Relaxed structures: MgHgTe2

The amount of Ag in MgHgTe2 was varied, by putting it in place of one Mg atom in cells of 40 and 16 atoms. In each cell the atoms and the lattice relaxed.

Ag substituting for Mg in MgHgTe2 (I-42d), 10% Ag, relaxed in r2SCAN (our DFT code):
{"group": "I-4", "cell": {"a": 14.537, "c": 13.055}, "sites": [["Ag", "2b", 0, 0, 0.5], ["Hg", "2a", 0, 0, 0], ["Hg", "2d", 0, 0.5, 0.75], ["Hg", "8g", 0.0964, 0.799, 0.2517], ["Hg", "8g", 0.0998, 0.2974, 0.497], ["Mg", "2c", 0, 0.5, 0.25], ["Mg", "8g", 0.0997, 0.8, 0.7502], ["Mg", "8g", 0.1011, 0.2995, 0.9993], ["Te", "8g", 0.0465, 0.6484, 0.1241], ["Te", "8g", 0.0497, 0.1522, 0.8742], ["Te", "8g", 0.0517, 0.1455, 0.3757], ["Te", "8g", 0.0519, 0.6516, 0.6246], ["Te", "8g", 0.2482, 0.2491, 0.1254]]}

Ag substituting for Mg in MgHgTe2 (I-42d), 10% Ag, relaxed in PBEsol (our DFT code):
{"group": "I-4", "cell": {"a": 14.426, "c": 12.957}, "sites": [["Ag", "2b", 0, 0, 0.5], ["Hg", "2a", 0, 0, 0], ["Hg", "2d", 0, 0.5, 0.75], ["Hg", "8g", 0.0961, 0.7991, 0.252], ["Hg", "8g", 0.1, 0.2975, 0.4971], ["Mg", "2c", 0, 0.5, 0.25], ["Mg", "8g", 0.0999, 0.8006, 0.7497], ["Mg", "8g", 0.1011, 0.2994, 0.9992], ["Te", "8g", 0.0476, 0.6491, 0.1241], ["Te", "8g", 0.0502, 0.1509, 0.8739], ["Te", "8g", 0.0506, 0.1451, 0.3774], ["Te", "8g", 0.0508, 0.6512, 0.6246], ["Te", "8g", 0.2491, 0.2497, 0.1256]]}

Ag substituting for Mg in MgHgTe2 (I-42d), 25% Ag, relaxed in r2SCAN (our DFT code):
16
Lattice="3.2247 3.2148 -6.6105 3.2247 3.2148 6.6105 6.4473 -6.4275 0" pbc="T T T"
Te 8.113 -1.574 -4.952
Te 4.801 1.621 -4.951
Ag 9.673 0.001 -3.299
Hg 6.449 3.215 -3.257
Te 4.823 -1.591 -1.661
Te 11.282 -1.53 -1.66
Te 8.063 1.533 -1.66
Te 1.626 1.592 -1.661
Mg 6.461 -6.399 -0.001
Hg 9.701 -3.165 0.001
Mg 6.435 -0.027 -0.001
Hg 9.644 3.168 0.001
Te 8.008 -1.638 1.658
Te 4.872 1.595 1.66
Hg 9.673 0.001 3.256
Mg 6.449 3.215 3.303

Ag substituting for Mg in MgHgTe2 (I-42d), 25% Ag, relaxed in PBEsol (our DFT code):
16
Lattice="3.1947 3.1888 -6.561 3.1947 3.1888 6.561 6.3884 -6.3768 0" pbc="T T T"
Te 8.036 -1.548 -4.897
Te 4.772 1.608 -4.917
Ag 9.583 0.001 -3.277
Hg 6.389 3.189 -3.23
Te 11.16 -1.521 -1.664
Te 8.007 1.523 -1.664
Te 4.78 -1.595 -1.646
Te 1.609 1.595 -1.646
Mg 6.389 -6.35 -0.001
Hg 9.61 -3.138 0.002
Mg 6.388 -0.027 -0.001
Hg 9.557 3.14 0.002
Te 4.812 1.582 1.644
Te 7.936 -1.639 1.664
Hg 9.583 0.001 3.23
Mg 6.389 3.189 3.279

Ag substituting for Mg in MgHgTe2 (I-42d), 25% Ag, relaxed in HSE06 (VASP):
16
Lattice="3.2317 3.2212 -6.547 3.2317 3.2212 6.547 6.4855 -6.4647 0" pbc="T T T"
Te 8.135 -1.602 -4.918
Te 4.822 1.621 -4.901
Hg 6.469 3.216 -3.199
Te 4.849 -1.605 -1.647
Te 11.327 -1.562 -1.645
Te 8.097 1.529 -1.645
Te 1.625 1.594 -1.647
Mg 6.494 -6.446 0.003
Hg 9.748 -3.21 0.002
Mg 6.466 -0.03 0.003
Hg 9.675 3.177 0.002
Te 8.057 -1.653 1.629
Te 4.884 1.589 1.646
Hg 9.712 -0.017 3.229
Ag 6.48 -3.238 3.27
Mg 6.469 3.216 3.27
